Relaxed structures from a DFT study of interstitial Ta in HfZrO4 (Cmmm)

They can include metastable forms and reference structures, such as a clean host or a free molecule. Learned potentials proposed many of the starting structures, and made any amorphous part.

A periodic cell (Hf12O48TaZr12, charge +3), relaxed in r2SCAN:
73
Lattice="6.855 -6.8707 0 -6.855 -6.8707 0 0 0 -9.7154" pbc="T T T"
Hf -6.822 -6.838 -9.688
O -2.13 -6.763 -9.69
Hf -0.134 -6.656 -9.652
Hf -3.29 -3.626 -9.651
O -1.292 -3.517 -9.69
Hf 3.4 -3.442 -9.688
O -1.371 -10.337 -9.613
O 4.805 -6.812 -9.613
O 3.471 -9.027 -8.153
O -0.035 -8.124 -8.153
O 0.097 -12.34 -8.115
Zr 0.058 -10.224 -8.085
O -3.411 -9.02 -8.076
Zr -3.478 -6.938 -8.065
Zr 3.377 -6.927 -8.084
O 3.339 -4.811 -8.114
Zr 0.055 -3.342 -8.065
O -0.013 -1.26 -8.076
O 0.047 -5.483 -8.043
O -3.472 -4.798 -8.044
Hf -0.027 -13.643 -6.48
O -1.285 -10.292 -6.481
O 1.38 -10.182 -6.478
O 2.054 -6.968 -6.479
O -4.808 -6.897 -6.478
O -2.102 -6.888 -6.48
Hf -0.032 -6.878 -6.48
O 4.718 -6.859 -6.479
Hf 3.46 -3.508 -6.479
Hf -3.389 -3.404 -6.481
O -1.32 -3.393 -6.479
O 1.388 -3.383 -6.479
Zr 0.052 -10.223 -4.876
O -3.408 -9.02 -4.882
Zr -3.475 -6.939 -4.893
Zr 3.378 -6.926 -4.874
O 0.049 -5.482 -4.916
O -3.468 -4.798 -4.916
Zr 0.055 -3.341 -4.893
O -0.011 -1.26 -4.883
O 0.092 -12.339 -4.843
O 3.471 -9.028 -4.806
O -0.038 -8.123 -4.805
O 3.338 -4.811 -4.843
O -1.371 -10.337 -3.344
Hf -6.822 -6.837 -3.271
O -2.13 -6.762 -3.267
O 4.804 -6.815 -3.345
Hf -0.134 -6.653 -3.308
Hf -3.287 -3.628 -3.307
O -1.291 -3.517 -3.268
Hf 3.4 -3.443 -3.271
O -4.775 -6.917 -3.23
O 1.353 -3.362 -3.229
O 1.421 -10.048 -3.091
O 2.013 -7.102 -3.091
O -0.046 -12.402 -1.622
Zr -0.307 -10.366 -1.621
O 3.673 -9.059 -1.62
O -3.334 -9.009 -1.621
Ta 1.714 -8.574 -1.622
O -0.244 -8.091 -1.62
Zr -3.45 -6.93 -1.621
Zr 3.741 -6.783 -1.621
O 0.046 -5.476 -1.621
O -3.468 -4.805 -1.621
O 3.48 -4.748 -1.621
Zr 0.029 -3.349 -1.621
O -0.088 -1.27 -1.621
O 1.418 -10.051 -0.154
O 2.015 -7.103 -0.153
O -4.775 -6.919 -0.013
O 1.353 -3.362 -0.013

A periodic cell (Hf12O48TaZr12, charge +1), relaxed in r2SCAN:
73
Lattice="6.855 -6.8707 0 -6.855 -6.8707 0 0 0 -9.7154" pbc="T T T"
Hf -3.401 -10.306 -9.693
O 1.36 -10.316 -9.709
Hf 3.429 -10.3 -9.696
O -1.327 -10.248 -9.697
O 4.767 -6.958 -9.697
O -4.774 -6.894 -9.679
Hf 0.012 -6.902 -9.691
O 2.079 -6.883 -9.708
O 1.358 -3.439 -9.681
Hf -0.016 -0.024 -9.691
O -0.024 -12.435 -8.087
Zr 0.003 -10.326 -8.087
O -3.426 -8.986 -8.087
O 3.396 -8.994 -8.085
O 0.043 -8.211 -8.087
Zr -3.393 -6.889 -8.087
Zr 3.436 -6.877 -8.086
O -0.037 -5.582 -8.086
O 3.464 -4.766 -8.086
O -3.379 -4.747 -8.086
Zr -0.021 -3.444 -8.085
O 0.01 -1.347 -8.087
Hf -3.4 -10.307 -6.482
O 1.36 -10.319 -6.464
Hf 3.428 -10.301 -6.477
O -1.328 -10.245 -6.477
O 4.767 -6.954 -6.478
O -4.774 -6.891 -6.493
Hf 0.012 -6.904 -6.481
O 2.079 -6.886 -6.466
O 1.358 -3.437 -6.493
Hf -0.015 -0.026 -6.482
O -2.063 -6.999 -6.448
O -1.351 -3.333 -6.447
O -0.065 -5.476 -4.979
O -3.347 -4.857 -4.977
O -0.08 -12.448 -4.894
Zr -3.472 -6.967 -4.876
O 3.518 -4.754 -4.893
Zr 0.057 -3.365 -4.873
Zr 0.014 -10.358 -4.846
O -3.453 -9.023 -4.818
Zr 3.422 -6.845 -4.847
O 0.037 -1.307 -4.818
O 3.263 -9.077 -4.672
O 0.179 -8.123 -4.675
Hf -0.02 -13.68 -3.229
O 1.4 -10.76 -3.23
O -1.319 -10.278 -3.23
Ta 1.717 -8.599 -3.229
O 4.757 -6.922 -3.229
O -4.782 -6.821 -3.229
O -2.125 -6.769 -3.229
Hf -0.11 -6.475 -3.229
O 2.04 -6.441 -3.229
Hf -3.304 -3.853 -3.228
O -1.289 -3.566 -3.228
O 1.368 -3.511 -3.228
Hf 3.459 -3.519 -3.23
O 3.26 -9.077 -1.784
O 0.177 -8.123 -1.782
O -0.079 -12.448 -1.564
Zr 0.017 -10.356 -1.615
O -3.453 -9.023 -1.64
Zr -3.472 -6.967 -1.582
Zr 3.424 -6.842 -1.609
O 3.519 -4.753 -1.565
Zr 0.056 -3.364 -1.584
O 0.037 -1.307 -1.641
O -0.068 -5.476 -1.478
O -3.35 -4.857 -1.479
O -2.063 -6.998 -0.009
O -1.351 -3.333 -0.01

A periodic cell (Hf12O48TaZr12, charge +1, atomic moments summing to 1.5 μB), relaxed in r2SCAN:
73
Lattice="6.855 -6.8707 0 -6.855 -6.8707 0 0 0 -9.7154" pbc="T T T"
Hf -3.414 -10.312 -9.689
O -1.338 -10.256 -9.694
Hf 3.421 -10.302 -9.696
O -4.769 -6.895 -9.681
Hf 0.019 -6.899 -9.696
O 4.777 -6.949 -9.695
O 1.353 -3.438 -9.681
Hf -0.003 -0.021 -9.688
O -0.015 -12.429 -8.087
Zr 0.023 -10.318 -8.085
O -3.433 -8.991 -8.087
O 3.396 -8.995 -8.085
O 0.043 -8.208 -8.087
Zr -3.385 -6.888 -8.087
Zr 3.417 -6.885 -8.088
O -0.023 -5.575 -8.086
O -3.392 -4.755 -8.085
O 3.453 -4.774 -8.086
Zr -0.03 -3.443 -8.085
O 0.018 -1.34 -8.086
Hf -3.411 -10.31 -6.485
O -1.338 -10.254 -6.478
O 1.353 -10.313 -6.453
Hf 3.421 -10.303 -6.476
O -2.06 -6.996 -6.452
O -4.768 -6.892 -6.492
Hf 0.019 -6.9 -6.477
O 2.089 -6.891 -6.454
O 4.778 -6.946 -6.48
O 1.354 -3.435 -6.492
O -1.354 -3.335 -6.451
Hf 0 -0.019 -6.484
O -0.074 -5.477 -4.97
O -3.341 -4.852 -4.967
O -0.056 -12.434 -4.892
Zr -3.464 -6.962 -4.877
Zr 3.47 -6.851 -4.851
O 3.493 -4.766 -4.892
Zr 0.049 -3.368 -4.877
Zr -0.026 -10.346 -4.846
O -3.456 -9.028 -4.82
O 0.04 -1.303 -4.821
O 3.289 -9.068 -4.702
O 0.148 -8.129 -4.704
Hf 0.008 -13.683 -3.229
O 1.42 -10.712 -3.227
O -1.356 -10.322 -3.229
Ta 1.718 -8.601 -3.228
O 4.795 -6.88 -3.23
O -4.771 -6.822 -3.229
O -2.132 -6.787 -3.229
Hf -0.121 -6.511 -3.231
O 2.019 -6.491 -3.231
Hf -3.295 -3.82 -3.226
O -1.284 -3.544 -3.229
O 1.355 -3.51 -3.228
Hf 3.431 -3.518 -3.23
O 3.292 -9.072 -1.753
O 0.15 -8.132 -1.753
O -0.055 -12.435 -1.566
Zr -0.031 -10.349 -1.608
O -3.455 -9.028 -1.637
Zr -3.465 -6.963 -1.581
Zr 3.467 -6.855 -1.612
O 3.495 -4.767 -1.566
Zr 0.048 -3.369 -1.581
O 0.04 -1.303 -1.638
O -0.075 -5.479 -1.489
O -3.342 -4.854 -1.487
O 1.351 -10.312 -0.004
O -2.061 -6.996 -0.006
O 2.088 -6.889 -0.005
O -1.355 -3.335 -0.005

A periodic cell (Hf12O48TaZr12, charge -1), relaxed in r2SCAN:
73
Lattice="6.855 -6.8707 0 -6.855 -6.8707 0 0 0 -9.7154" pbc="T T T"
Hf -3.354 -10.333 -9.714
O 1.396 -10.287 -9.692
O -4.792 -6.899 -9.689
Hf -0.006 -6.865 -9.704
O 2.051 -6.895 -9.691
Hf 6.801 -6.851 -9.713
Hf -3.401 -3.449 -9.705
O 1.385 -3.418 -9.689
O -0.043 -12.404 -8.097
Zr 0.017 -10.289 -8.097
O -3.424 -9.002 -8.097
O 3.445 -9.01 -8.096
O 0.003 -8.176 -8.097
Zr -3.414 -6.914 -8.096
Zr 3.431 -6.897 -8.095
O -0.049 -5.532 -8.096
O -3.359 -4.781 -8.097
O 3.491 -4.781 -8.096
Zr 0.006 -3.402 -8.095
O 0.015 -1.312 -8.096
Hf -3.354 -10.334 -6.48
O 1.397 -10.289 -6.501
O -1.31 -10.219 -6.477
O -2.088 -6.993 -6.463
O 4.757 -6.964 -6.477
O -4.792 -6.895 -6.503
Hf -0.007 -6.866 -6.488
O 2.051 -6.899 -6.502
Hf 6.801 -6.853 -6.479
Hf -3.401 -3.449 -6.488
O 1.386 -3.415 -6.505
O -1.319 -3.323 -6.464
O -0.091 -5.436 -4.986
O -3.313 -4.878 -4.984
O -0.027 -12.402 -4.911
Zr -3.498 -6.982 -4.887
O 3.472 -4.783 -4.912
Zr 0.092 -3.332 -4.887
Zr 0.087 -10.248 -4.801
O -3.438 -9.039 -4.823
Zr 3.357 -6.939 -4.799
O 0.031 -1.276 -4.824
O 3.356 -9.133 -4.727
O 0.094 -8.052 -4.73
Hf -0.037 -13.606 -3.238
O 1.501 -10.762 -3.241
O -1.34 -10.362 -3.239
Ta 1.722 -8.592 -3.238
O -4.79 -6.834 -3.239
O -2.167 -6.783 -3.24
O 4.786 -6.827 -3.239
Hf -0.158 -6.479 -3.239
O 1.948 -6.424 -3.237
Hf -3.249 -3.833 -3.239
Hf 3.484 -3.579 -3.24
O -1.239 -3.533 -3.239
O 1.381 -3.481 -3.238
Zr 0.09 -10.244 -1.68
O 3.353 -9.132 -1.75
O -3.437 -9.039 -1.655
O 0.09 -8.051 -1.749
Zr 3.36 -6.936 -1.676
O 0.031 -1.275 -1.654
O -0.025 -12.402 -1.567
Zr -3.498 -6.982 -1.591
O 3.475 -4.782 -1.566
Zr 0.091 -3.332 -1.591
O -0.093 -5.436 -1.492
O -3.315 -4.878 -1.493
O -1.309 -10.22 -0.001
O -2.089 -6.991 -0.013
O 4.757 -6.966 -0.001
O -1.32 -3.322 -0.014

A periodic cell (Hf12O48TaZr12, charge -1, atomic moments summing to 1.5 μB), relaxed in r2SCAN:
73
Lattice="6.855 -6.8707 0 -6.855 -6.8707 0 0 0 -9.7154" pbc="T T T"
Hf -3.365 -10.316 -9.712
O 1.383 -10.266 -9.695
Hf 3.431 -10.3 -9.708
O -4.779 -6.905 -9.686
Hf 0.017 -6.885 -9.707
O 2.064 -6.91 -9.694
Hf 6.811 -6.869 -9.712
O 1.371 -3.412 -9.687
O -0.038 -12.414 -8.097
Zr 0.004 -10.302 -8.097
O -3.431 -8.99 -8.097
O 3.441 -9.001 -8.096
O 0.007 -8.185 -8.097
Zr -3.395 -6.898 -8.096
Zr 3.445 -6.883 -8.096
O -0.04 -5.549 -8.095
O -3.366 -4.766 -8.097
O 3.485 -4.771 -8.096
Zr -0.013 -3.416 -8.096
O 0.023 -1.325 -8.097
Hf -3.364 -10.316 -6.482
O 1.384 -10.275 -6.499
Hf 3.431 -10.299 -6.486
O -1.322 -10.206 -6.477
O -2.072 -7.002 -6.46
O 4.77 -6.974 -6.478
O -4.779 -6.902 -6.507
Hf 0.017 -6.886 -6.485
O 2.064 -6.919 -6.499
Hf 6.812 -6.87 -6.481
O 1.371 -3.408 -6.507
O -1.334 -3.313 -6.46
O -0.084 -5.437 -5.003
O -3.32 -4.876 -5.003
O -0.011 -12.413 -4.927
Zr -3.485 -6.98 -4.891
O 3.456 -4.772 -4.927
Zr 0.079 -3.334 -4.89
Zr 0.068 -10.274 -4.785
O -3.444 -9.034 -4.812
Zr 3.378 -6.913 -4.783
O 0.035 -1.28 -4.812
O 3.326 -9.132 -4.691
O 0.123 -8.053 -4.69
Hf -0.016 -13.599 -3.238
O 1.504 -10.792 -3.236
O -1.37 -10.423 -3.241
Ta 1.723 -8.592 -3.239
O -4.77 -6.824 -3.239
O 4.818 -6.762 -3.237
O -2.155 -6.743 -3.24
Hf -0.142 -6.443 -3.238
O 1.944 -6.393 -3.242
Hf -3.266 -3.87 -3.239
O -1.252 -3.571 -3.238
Hf 3.464 -3.586 -3.24
O 1.363 -3.49 -3.239
O 3.324 -9.132 -1.787
O 0.122 -8.052 -1.786
Zr 0.07 -10.272 -1.696
O -3.441 -9.035 -1.665
Zr 3.379 -6.911 -1.694
O 0.037 -1.279 -1.666
O -0.009 -12.413 -1.552
Zr -3.486 -6.98 -1.588
O 3.459 -4.772 -1.552
Zr 0.077 -3.334 -1.588
O -0.088 -5.438 -1.474
O -3.323 -4.877 -1.474
O -1.322 -10.211 -0.001
O -2.073 -7.001 -0.017
O 4.769 -6.979 -0.002
O -1.334 -3.313 -0.017

A periodic cell (Hf12O48TaZr12, charge -3), relaxed in r2SCAN:
73
Lattice="6.855 -6.8707 0 -6.855 -6.8707 0 0 0 -9.7154" pbc="T T T"
O -1.332 -10.184 -9.701
O 1.406 -10.218 -9.671
O 2.041 -6.952 -9.667
O 4.778 -7.006 -9.7
O -4.786 -6.932 -9.686
O 1.378 -3.386 -9.686
O -0.037 -12.406 -8.098
Zr 0.01 -10.291 -8.098
O -3.439 -8.994 -8.096
O 3.478 -9.01 -8.096
O -0.031 -8.176 -8.096
Zr -3.397 -6.904 -8.097
Zr 3.438 -6.893 -8.096
O -0.044 -5.536 -8.096
O -3.362 -4.779 -8.096
O 3.485 -4.779 -8.096
Zr -0.009 -3.409 -8.095
O 0.031 -1.319 -8.097
Hf -3.344 -10.32 -6.473
Hf 3.433 -10.288 -6.475
O -1.33 -10.18 -6.493
O 1.407 -10.234 -6.526
O -2.087 -7.005 -6.459
O 2.041 -6.967 -6.522
O 4.779 -7.001 -6.492
O -4.786 -6.928 -6.508
Hf 0.015 -6.892 -6.477
Hf 6.794 -6.867 -6.475
O 1.379 -3.382 -6.507
O -1.319 -3.309 -6.461
O 0.026 -12.402 -4.953
O -0.077 -5.418 -5.031
O -3.326 -4.896 -5.034
O 3.418 -4.782 -4.951
Zr -3.5 -6.991 -4.89
Zr 0.094 -3.325 -4.89
Zr 0.084 -10.229 -4.753
O -3.428 -9.043 -4.792
Zr 3.364 -6.958 -4.75
O 0.017 -1.271 -4.792
O 3.412 -9.178 -4.667
O 0.039 -8.007 -4.671
Hf -0.032 -13.539 -3.24
O 1.546 -10.793 -3.231
O -1.379 -10.526 -3.246
Ta 1.724 -8.592 -3.238
O -4.781 -6.83 -3.237
O -2.188 -6.674 -3.24
O 4.826 -6.657 -3.231
Hf -0.16 -6.406 -3.238
O 1.902 -6.391 -3.246
Hf -3.248 -3.91 -3.24
O -1.219 -3.638 -3.238
Hf 3.48 -3.647 -3.237
O 1.374 -3.483 -3.242
O 3.408 -9.179 -1.807
O 0.035 -8.007 -1.809
Zr 0.083 -10.227 -1.728
O -3.424 -9.042 -1.686
Zr 3.364 -6.957 -1.724
O 0.021 -1.272 -1.685
Zr -3.503 -6.989 -1.589
Zr 0.092 -3.324 -1.589
O 0.029 -12.403 -1.528
O 3.42 -4.783 -1.525
O -0.082 -5.419 -1.445
O -3.33 -4.897 -1.446
Hf -3.347 -10.318 -0.003
Hf 3.433 -10.292 -0.001
O -2.088 -7.005 -0.017
Hf 0.014 -6.897 -0.001
Hf 6.793 -6.864 -0.006
O -1.319 -3.31 -0.018

A periodic cell (Hf12O48TaZr12, charge +5), relaxed in r2SCAN:
73
Lattice="6.855 -6.8707 0 -6.855 -6.8707 0 0 0 -9.7154" pbc="T T T"
Hf -0.06 -13.636 -9.665
Hf -3.397 -10.29 -9.66
O -1.328 -10.236 -9.668
O 4.729 -6.853 -9.689
Hf -0.07 -6.768 -9.713
O -4.816 -6.729 -9.651
Hf -3.38 -3.424 -9.7
O 1.364 -3.447 -9.653
O -0.05 -12.313 -8.098
Zr 0.113 -10.204 -8.098
O 3.419 -8.989 -8.098
O -3.418 -8.931 -8.099
O -0.031 -8.073 -8.098
Zr -3.373 -6.83 -8.097
Zr 3.31 -6.844 -8.097
O -0.111 -5.475 -8.097
O -3.33 -4.698 -8.098
O 3.447 -4.741 -8.097
Zr -0.081 -3.362 -8.096
O -0.025 -1.251 -8.097
Hf -0.06 -13.635 -6.53
Hf -3.397 -10.289 -6.536
O -1.329 -10.234 -6.529
O 4.729 -6.851 -6.508
Hf -0.069 -6.768 -6.482
O -4.817 -6.728 -6.544
Hf -3.38 -3.424 -6.495
O 1.365 -3.446 -6.542
O 1.395 -10.325 -6.434
O -2.15 -6.786 -6.392
O 2.025 -6.735 -6.435
O -1.314 -3.369 -6.391
O 0.037 -8.192 -4.967
Zr -0.092 -10.309 -4.937
O -3.549 -8.968 -4.895
O 3.383 -8.909 -4.857
Zr -3.656 -6.971 -4.925
Zr 3.47 -6.714 -4.902
Zr 0.203 -3.203 -4.928
O 0.102 -1.211 -4.886
O -0.058 -12.356 -4.849
O 3.487 -4.682 -4.846
O -0.219 -5.511 -4.635
O -3.255 -4.644 -4.59
Hf -0.061 -13.653 -3.241
Hf -3.389 -10.247 -3.241
O -1.33 -10.148 -3.241
O 1.335 -10.092 -3.24
Ta 3.197 -9.888 -3.241
Hf 0.213 -7.246 -3.24
O -2.149 -7.043 -3.24
O 2.133 -6.924 -3.241
O 4.757 -6.858 -3.24
O -4.828 -6.759 -3.241
Hf -1.679 -5.113 -3.239
O 1.375 -3.414 -3.24
O -1.351 -3.143 -3.24
O -3.254 -4.644 -1.89
O -0.217 -5.51 -1.845
O -0.058 -12.357 -1.631
O -3.548 -8.969 -1.586
O 3.382 -8.91 -1.624
Zr -3.657 -6.973 -1.558
Zr 3.468 -6.714 -1.578
O 3.486 -4.681 -1.635
Zr 0.204 -3.204 -1.552
O 0.103 -1.21 -1.594
Zr -0.093 -10.309 -1.547
O 0.037 -8.192 -1.513
O -2.151 -6.784 -0.089
O -1.313 -3.369 -0.088
O 1.395 -10.326 -0.047
O 2.025 -6.735 -0.045

A periodic cell (Hf12O48TaZr12, charge -2, atomic moments summing to 0.8 μB), relaxed in r2SCAN:
73
Lattice="6.855 -6.8707 0 -6.855 -6.8707 0 0 0 -9.7154" pbc="T T T"
O 1.402 -10.255 -9.679
O -1.324 -10.204 -9.707
O 4.771 -6.985 -9.708
O -4.787 -6.912 -9.688
Hf 0.007 -6.876 -9.71
O 2.046 -6.923 -9.678
Hf -3.415 -3.439 -9.71
O 1.379 -3.406 -9.688
O -0.04 -12.402 -8.097
Zr 0.01 -10.286 -8.097
O -3.437 -9.002 -8.097
O 3.461 -9.013 -8.096
O -0.013 -8.172 -8.097
Zr -3.406 -6.914 -8.097
Zr 3.437 -6.899 -8.096
O -0.049 -5.53 -8.096
O -3.358 -4.784 -8.096
O 3.488 -4.783 -8.096
Zr -0.001 -3.4 -8.097
O 0.03 -1.312 -8.097
Hf -3.35 -10.332 -6.477
O 1.402 -10.262 -6.515
O -1.324 -10.2 -6.486
O -2.087 -7.003 -6.463
O 4.772 -6.982 -6.486
O -4.787 -6.909 -6.505
Hf 0.007 -6.876 -6.483
O 2.046 -6.93 -6.514
Hf 6.797 -6.854 -6.476
Hf -3.414 -3.438 -6.483
O 1.379 -3.402 -6.505
O -1.319 -3.313 -6.463
O -0.092 -5.425 -5.006
O -3.313 -4.888 -5.006
O 0.007 -12.401 -4.93
Zr -3.498 -6.989 -4.889
O 3.438 -4.784 -4.929
Zr 0.091 -3.326 -4.887
Zr 0.083 -10.235 -4.772
O -3.436 -9.043 -4.809
Zr 3.363 -6.952 -4.77
O 0.027 -1.272 -4.81
O 3.382 -9.157 -4.701
O 0.068 -8.028 -4.702
Hf -0.027 -13.569 -3.239
O 1.531 -10.778 -3.237
O -1.37 -10.457 -3.241
Ta 1.724 -8.592 -3.239
O -4.78 -6.834 -3.239
O -2.175 -6.742 -3.24
O 4.818 -6.728 -3.237
Hf -0.162 -6.442 -3.238
O 1.916 -6.407 -3.24
Hf -3.246 -3.872 -3.239
O -1.233 -3.572 -3.238
Hf 3.474 -3.616 -3.239
O 1.372 -3.481 -3.238
O 3.379 -9.157 -1.775
O 0.066 -8.028 -1.776
Zr 0.085 -10.233 -1.708
O -3.433 -9.043 -1.668
Zr 3.364 -6.949 -1.705
O 0.028 -1.271 -1.668
Zr -3.498 -6.989 -1.59
Zr 0.09 -3.325 -1.589
O 0.009 -12.401 -1.549
O -0.094 -5.426 -1.471
O -3.315 -4.889 -1.471
O 3.44 -4.784 -1.549
Hf -3.35 -10.332 -0.002
O -2.087 -7.001 -0.015
Hf 6.797 -6.852 -0.002
O -1.32 -3.312 -0.015

A periodic cell (Hf12O48TaZr12, atomic moments summing to 0.8 μB), relaxed in r2SCAN:
73
Lattice="6.855 -6.8707 0 -6.855 -6.8707 0 0 0 -9.7154" pbc="T T T"
Hf -3.378 -10.322 -9.699
O 1.377 -10.304 -9.693
O -1.318 -10.235 -9.703
O 4.758 -6.969 -9.703
O -4.787 -6.901 -9.68
Hf -0.002 -6.889 -9.695
O 2.062 -6.894 -9.694
Hf 6.817 -6.879 -9.698
Hf -3.413 -3.44 -9.696
O 1.371 -3.433 -9.681
O -0.039 -12.425 -8.087
Zr 0.005 -10.313 -8.087
O -3.426 -8.998 -8.087
O 3.419 -9.005 -8.085
O 0.02 -8.198 -8.087
Zr -3.408 -6.902 -8.087
Zr 3.434 -6.89 -8.086
O -0.044 -5.561 -8.086
O -3.37 -4.77 -8.086
O 3.478 -4.778 -8.086
Zr -0.007 -3.429 -8.086
O 0.01 -1.333 -8.086
Hf -3.378 -10.323 -6.475
O 1.378 -10.307 -6.479
O -1.319 -10.233 -6.47
O -2.08 -7 -6.451
O 4.758 -6.966 -6.47
O -4.787 -6.898 -6.493
Hf -0.002 -6.891 -6.477
O 2.062 -6.897 -6.48
Hf 6.817 -6.88 -6.474
Hf -3.413 -3.441 -6.477
O 1.371 -3.429 -6.493
O -1.334 -3.331 -6.451
O -0.08 -5.459 -4.979
O -3.333 -4.872 -4.978
O -0.057 -12.427 -4.899
Zr -3.49 -6.98 -4.876
O 3.493 -4.775 -4.899
Zr 0.074 -3.351 -4.875
Zr 0.054 -10.305 -4.824
O -3.447 -9.037 -4.813
Zr 3.383 -6.9 -4.821
O 0.031 -1.295 -4.813
O 3.314 -9.115 -4.698
O 0.127 -8.086 -4.699
Hf -0.033 -13.643 -3.228
O 1.45 -10.769 -3.231
O -1.327 -10.324 -3.229
Ta 1.719 -8.601 -3.229
O 4.766 -6.878 -3.228
O -4.79 -6.83 -3.229
O -2.152 -6.77 -3.229
Hf -0.139 -6.478 -3.229
O 1.99 -6.433 -3.227
Hf -3.277 -3.852 -3.229
O -1.264 -3.561 -3.229
Hf 3.472 -3.558 -3.23
O 1.374 -3.501 -3.228
O 3.312 -9.115 -1.758
O 0.125 -8.085 -1.758
O -0.054 -12.427 -1.559
Zr 0.057 -10.301 -1.638
O -3.445 -9.037 -1.645
Zr -3.489 -6.98 -1.583
Zr 3.386 -6.897 -1.634
O 3.496 -4.775 -1.558
Zr 0.074 -3.351 -1.583
O 0.031 -1.294 -1.645
O -0.082 -5.458 -1.478
O -3.336 -4.872 -1.478
O -2.08 -6.999 -0.006
O -1.335 -3.331 -0.007

A periodic cell (Hf12O48TaZr12, charge +2, atomic moments summing to 0.8 μB), relaxed in r2SCAN:
73
Lattice="6.855 -6.8707 0 -6.855 -6.8707 0 0 0 -9.7154" pbc="T T T"
Hf -6.807 -6.858 -9.691
O -2.119 -6.758 -9.676
Hf -0.096 -6.74 -9.678
Hf -3.326 -3.539 -9.679
O -1.303 -3.524 -9.676
Hf 3.385 -3.423 -9.692
O -1.391 -10.345 -9.597
O 4.825 -6.804 -9.598
O 0.103 -12.365 -8.111
Zr 0.058 -10.255 -8.088
O -3.422 -8.997 -8.078
O 3.452 -8.998 -8.135
O -0.018 -8.151 -8.134
Zr -3.472 -6.898 -8.073
Zr 3.379 -6.896 -8.091
O 0.051 -5.511 -8.062
O -3.475 -4.769 -8.063
O 3.333 -4.786 -8.111
Zr 0.049 -3.381 -8.074
O -0.002 -1.284 -8.079
Hf -0.024 -13.676 -6.48
O -1.295 -10.307 -6.48
O 1.376 -10.212 -6.478
O -4.802 -6.881 -6.478
O -2.098 -6.868 -6.48
Hf -0.028 -6.871 -6.478
O 2.057 -6.938 -6.481
O 4.728 -6.843 -6.479
Hf 3.457 -3.475 -6.478
Hf -3.394 -3.409 -6.482
O -1.323 -3.412 -6.479
O 1.38 -3.399 -6.479
Zr 0.054 -10.255 -4.87
O -3.419 -8.996 -4.879
Zr -3.47 -6.899 -4.884
Zr 3.377 -6.896 -4.87
O 0.053 -5.511 -4.895
O -3.473 -4.768 -4.896
Zr 0.05 -3.382 -4.885
O 0 -1.284 -4.88
O 0.099 -12.365 -4.847
O 3.451 -9 -4.825
O -0.019 -8.152 -4.823
O 3.331 -4.787 -4.847
O -1.392 -10.347 -3.361
O 4.825 -6.806 -3.362
Hf -6.806 -6.858 -3.267
O -2.119 -6.756 -3.281
Hf -0.095 -6.741 -3.28
Hf -3.325 -3.54 -3.281
O -1.302 -3.522 -3.281
Hf 3.385 -3.423 -3.267
O -4.762 -6.908 -3.218
O 1.341 -3.371 -3.217
O 1.369 -10.095 -3.087
O 2.066 -7.055 -3.087
O -0.068 -12.418 -1.621
Zr -0.341 -10.362 -1.622
O -3.338 -8.991 -1.621
O 3.776 -9.03 -1.622
Ta 1.716 -8.576 -1.622
O -0.343 -8.12 -1.621
Zr -3.406 -6.893 -1.621
Zr 3.775 -6.789 -1.622
O 0.046 -5.506 -1.621
O -3.468 -4.774 -1.622
O 3.5 -4.733 -1.621
Zr -0.016 -3.387 -1.621
O -0.084 -1.29 -1.621
O 1.367 -10.096 -0.156
O 2.065 -7.055 -0.157
O -4.763 -6.909 -0.025
O 1.341 -3.372 -0.024

A periodic cell (Hf12O48TaZr12, charge +4, atomic moments summing to 0.8 μB), relaxed in r2SCAN:
73
Lattice="6.855 -6.8707 0 -6.855 -6.8707 0 0 0 -9.7154" pbc="T T T"
Hf -6.797 -6.88 -9.674
O -2.116 -6.759 -9.688
O -1.306 -3.521 -9.688
Hf 3.376 -3.4 -9.673
O -1.385 -10.328 -9.603
O 4.819 -6.824 -9.603
Hf -0.127 -6.656 -9.65
Hf -3.295 -3.623 -9.65
O 3.447 -9.024 -8.161
O -0.013 -8.127 -8.161
O 0.098 -12.344 -8.132
Zr 0.053 -10.226 -8.078
O -3.416 -9.013 -8.06
Zr -3.468 -6.927 -8.063
Zr 3.382 -6.925 -8.077
O 3.338 -4.807 -8.132
Zr 0.046 -3.353 -8.063
O -0.008 -1.267 -8.06
O 0.064 -5.49 -8.043
O -3.487 -4.789 -8.043
Hf -0.018 -13.625 -6.479
O -1.286 -10.295 -6.481
Hf 3.457 -10.263 -6.479
O 1.372 -10.188 -6.479
O 2.062 -6.963 -6.479
O -4.804 -6.884 -6.479
O -2.094 -6.88 -6.48
Hf -0.024 -6.888 -6.48
O 4.719 -6.856 -6.479
Hf 3.451 -3.526 -6.479
O -1.328 -3.399 -6.479
O 1.382 -3.397 -6.479
Zr 0.05 -10.226 -4.881
O -3.413 -9.013 -4.897
Zr -3.467 -6.928 -4.896
Zr 3.382 -6.925 -4.88
O 0.065 -5.491 -4.916
O -3.485 -4.79 -4.916
Zr 0.046 -3.353 -4.896
O -0.006 -1.267 -4.898
O 0.094 -12.343 -4.826
O 3.447 -9.024 -4.797
O -0.015 -8.127 -4.797
O 3.337 -4.807 -4.826
O -1.385 -10.327 -3.354
O 4.818 -6.824 -3.355
Hf -6.798 -6.879 -3.285
O -2.116 -6.758 -3.27
Hf -0.127 -6.656 -3.309
Hf -3.294 -3.625 -3.309
O -1.305 -3.521 -3.27
Hf 3.376 -3.401 -3.284
O -4.763 -6.92 -3.225
O 1.341 -3.359 -3.225
O 1.381 -10.033 -3.037
O 2.053 -7.117 -3.037
O -0.096 -12.433 -1.621
Zr -0.396 -10.453 -1.621
O -3.329 -8.994 -1.621
O 3.645 -9.025 -1.621
Ta 1.717 -8.575 -1.623
O -0.211 -8.126 -1.621
Zr -3.432 -6.914 -1.621
Zr 3.83 -6.698 -1.621
O 0.047 -5.49 -1.622
O -3.47 -4.79 -1.621
O 3.529 -4.718 -1.621
Zr 0.01 -3.366 -1.621
O -0.093 -1.286 -1.621
O 1.38 -10.033 -0.207
O 2.054 -7.117 -0.207
O -4.763 -6.921 -0.018
O 1.341 -3.36 -0.017
